Relaxed structures: Cu4TeSe5

In Cu4TeSe5, one Se atom in 20 (next to 4 Cu) was replaced by S, I or Bi. All runs used one cell of 40 atoms, in which the atoms and the lattice relaxed.

S substituting for Se (next to 4 Cu) in Cu4TeSe5 (Pmmn), 1 in 20, relaxed in r2SCAN:
{"group": "Fmm2", "cell": {"a": 15.418, "b": 16.512, "c": 13.066}, "sites": [["Cu", "8c", 0, 0.1171, 0.2572], ["Cu", "8c", 0, 0.1202, 0.7511], ["Cu", "8d", 0.1077, 0, 0.4687], ["Cu", "8d", 0.1174, 0, 0.9743], ["Cu", "16e", 0.1329, 0.2483, 0.0266], ["Cu", "16e", 0.2498, 0.129, 0.7475], ["S", "4a", 0, 0, 0.3574], ["Se", "4a", 0, 0, 0.8613], ["Se", "8b", 0.25, 0.25, 0.1396], ["Se", "16e", 0.1229, 0.0719, 0.6333], ["Se", "16e", 0.1242, 0.0722, 0.1372], ["Se", "16e", 0.1257, 0.1772, 0.8632], ["Se", "16e", 0.126, 0.1783, 0.3654], ["Te", "8c", 0, 0.2476, 0.1382], ["Te", "8d", 0.2481, 0, 0.3652]]}

S substituting for Se (next to 4 Cu) in Cu4TeSe5 (Pmmn), 1 in 20, relaxed in PBEsol:
{"group": "Fmm2", "cell": {"a": 15.293, "b": 16.206, "c": 12.912}, "sites": [["Cu", "8c", 0, 0.1169, 0.2584], ["Cu", "8c", 0, 0.1202, 0.7517], ["Cu", "8d", 0.1081, 0, 0.4698], ["Cu", "8d", 0.118, 0, 0.9753], ["Cu", "16e", 0.1324, 0.2479, 0.0257], ["Cu", "16e", 0.2497, 0.1288, 0.7465], ["S", "4a", 0, 0, 0.358], ["Se", "4a", 0, 0, 0.8619], ["Se", "8b", 0.25, 0.25, 0.139], ["Se", "16e", 0.1226, 0.0744, 0.6331], ["Se", "16e", 0.1239, 0.0748, 0.137], ["Se", "16e", 0.1258, 0.1746, 0.8631], ["Se", "16e", 0.1264, 0.1759, 0.3657], ["Te", "8c", 0, 0.2472, 0.139], ["Te", "8d", 0.2479, 0, 0.3649]]}

I substituting for Se (next to 4 Cu) in Cu4TeSe5 (Pmmn), 1 in 20, relaxed in r2SCAN:
{"group": "Fmm2", "cell": {"a": 15.533, "b": 16.702, "c": 13.208}, "sites": [["Cu", "8c", 0, 0.1207, 0.7562], ["Cu", "8c", 0, 0.1283, 0.2436], ["Cu", "8d", 0.1145, 0, 0.9762], ["Cu", "8d", 0.137, 0, 0.4849], ["Cu", "16e", 0.1346, 0.2468, 0.5235], ["Cu", "16e", 0.25, 0.13, 0.7459], ["I", "4a", 0, 0, 0.3772], ["Se", "4a", 0, 0, 0.8619], ["Se", "8b", 0.25, 0.25, 0.1368], ["Se", "16e", 0.1222, 0.0717, 0.1371], ["Se", "16e", 0.1261, 0.072, 0.6416], ["Se", "16e", 0.1265, 0.1789, 0.8641], ["Se", "16e", 0.1267, 0.1792, 0.3583], ["Te", "8c", 0, 0.2432, 0.6303], ["Te", "8d", 0.2446, 0, 0.8615]]}

I substituting for Se (next to 4 Cu) in Cu4TeSe5 (Pmmn), 1 in 20, relaxed in PBEsol:
{"group": "Fmm2", "cell": {"a": 15.378, "b": 16.383, "c": 13.055}, "sites": [["Cu", "8c", 0, 0.1209, 0.7574], ["Cu", "8c", 0, 0.1275, 0.2468], ["Cu", "8d", 0.1158, 0, 0.977], ["Cu", "8d", 0.1356, 0, 0.4846], ["Cu", "16e", 0.1337, 0.2464, 0.5227], ["Cu", "16e", 0.25, 0.13, 0.7448], ["I", "4a", 0, 0, 0.375], ["Se", "4a", 0, 0, 0.8628], ["Se", "8b", 0.25, 0.25, 0.1364], ["Se", "16e", 0.1227, 0.074, 0.137], ["Se", "16e", 0.1251, 0.0747, 0.6406], ["Se", "16e", 0.1268, 0.1757, 0.8647], ["Se", "16e", 0.1273, 0.1776, 0.3587], ["Te", "8c", 0, 0.244, 0.632], ["Te", "8d", 0.245, 0, 0.86]]}

Bi substituting for Se (next to 4 Cu) in Cu4TeSe5 (Pmmn), 1 in 20, relaxed in r2SCAN:
{"group": "Fmm2", "cell": {"a": 15.351, "b": 16.712, "c": 13.268}, "sites": [["Bi", "4a", 0, 0, 0.3658], ["Cu", "8c", 0, 0.1238, 0.7581], ["Cu", "8c", 0, 0.1284, 0.2402], ["Cu", "8d", 0.1149, 0, 0.9748], ["Cu", "8d", 0.1356, 0, 0.4879], ["Cu", "16e", 0.1367, 0.2494, 0.523], ["Cu", "16e", 0.2494, 0.1297, 0.2474], ["Se", "4a", 0, 0, 0.86], ["Se", "8b", 0.25, 0.25, 0.1395], ["Se", "16e", 0.1231, 0.0718, 0.1353], ["Se", "16e", 0.1249, 0.1811, 0.8643], ["Se", "16e", 0.1255, 0.1754, 0.3601], ["Se", "16e", 0.126, 0.072, 0.6431], ["Te", "8c", 0, 0.2445, 0.6291], ["Te", "8d", 0.2482, 0, 0.8612]]}

Bi substituting for Se (next to 4 Cu) in Cu4TeSe5 (Pmmn), 1 in 20, relaxed in PBEsol:
{"group": "Fmm2", "cell": {"a": 15.202, "b": 16.403, "c": 13.124}, "sites": [["Bi", "4a", 0, 0, 0.3675], ["Cu", "8c", 0, 0.124, 0.7589], ["Cu", "8c", 0, 0.1287, 0.2411], ["Cu", "8d", 0.1144, 0, 0.9765], ["Cu", "8d", 0.1372, 0, 0.4879], ["Cu", "16e", 0.1363, 0.2477, 0.5216], ["Cu", "16e", 0.2498, 0.13, 0.247], ["Se", "4a", 0, 0, 0.8597], ["Se", "8b", 0.25, 0.25, 0.1393], ["Se", "16e", 0.1235, 0.074, 0.136], ["Se", "16e", 0.1254, 0.1729, 0.3604], ["Se", "16e", 0.1254, 0.1783, 0.8646], ["Se", "16e", 0.1255, 0.0745, 0.6421], ["Te", "8c", 0, 0.244, 0.6293], ["Te", "8d", 0.2461, 0, 0.8598]]}
